Tetragonal W3Au2 from first principles

W3Au2 was derived from Nb3Au2 (I4/mmm) by replacing Nb by W.

Method
Our DFT code relaxed the cell in r2SCAN, with our DFT code's soft PAW datasets, plane waves to 500 eV, Gaussian smearing of 0.1 eV. A copy was also relaxed with the hybrid HSE06 (our DFT code), PBEsol (our DFT code) and the machine-learned potential MACE-MPA-0.

Computing times, on virtual CPUs of a shared AMD EPYC server
Method | k-points | One run
r2SCAN (our DFT code) | 10×10×10 | 39 s on 1 CPU
r2SCAN (GPAW) | 10×10×10 | not given
PBEsol (our DFT code) | 10×10×10 | 28 s on 1 CPU
revTPSS (VASP) | 10×10×10 | not given
r2SCAN-L (VASP) | 10×10×10 | not given
HSE06 (our DFT code) | 8×8×8 | 35 s on 6 CPUs
MACE-MPA-0 | n/a | under 1 s on 1 CPU
One run is the wall time to compute the 5-atom cell from scratch, at fixed geometry with those k-points, plus any analysis of its bands, orbitals and charges, which differs between methods.

A machine-learned potential finds that this structure, once disturbed, distorts and gains at least 51 meV per atom. HSE06 tends to make a metal's bands too wide and its moments too large, so a GGA is often nearer to measurement. The density of states is a broadened average over interpolated bands, and can be 20% or more from the value at the Fermi level itself.

Properties
Property | r2SCAN | HSE06 | PBEsol | MACE-MPA-0
Formation energy (eV/atom) | 0.329 | 0.383 | 0.269 | 0.323
Volume per atom (Å³) | 16.37 | 16.28 | 16.11 | 16.42
Bulk modulus (GPa) | n/a | 242 | 258 | 177
Density of states at E_F (states/eV per atom) | 0.64 | 0.57 | 0.64 | n/a
Shear modulus (GPa) | n/a | n/a | 90 | 49
Highest phonon at Γ (cm⁻¹) | 208 | 217 | 202 | 110

It has no band gap in r2SCAN, and the states at the Fermi level are mainly W d. It has none in HSE06 either.

Stability
At 0 K, r2SCAN finds no imaginary vibration at the zone centre. In r2SCAN it is unstable against its elements.

Structure
data_W3Au2
_symmetry_space_group_name_H-M 'I4/mmm'
_symmetry_Int_Tables_number 139
_cell_length_a 3.309
_cell_length_b 3.309
_cell_length_c 14.952
_cell_angle_alpha 90
_cell_angle_beta 90
_cell_angle_gamma 90
loop_
_atom_site_label
_atom_site_fract_x
_atom_site_fract_y
_atom_site_fract_z
W1 0 0 0
W2 0 0 0.4066
Au1 0 0 0.1988